Relaxed structures: MgSn2O4

In MgSn2O4, every Sn atom was replaced by Si or Ge. Each began in the structure of MgSn2O4, and the atoms and the lattice relaxed within its symmetry.

MgGe2O4 (Imma), held on the lattice of MgSn2O4, relaxed in LDA (VASP):
{"group": "Imma", "cell": {"a": 6.212, "b": 6.927, "c": 8.724}, "sites": [["Ge", "4c", 0.25, 0.25, 0.25], ["Ge", "4e", 0, 0.25, 0.8931], ["Mg", "4b", 0, 0, 0.5], ["O", "8h", 0, 0.0702, 0.2672], ["O", "8i", 0.2474, 0.25, 0.0279]]}
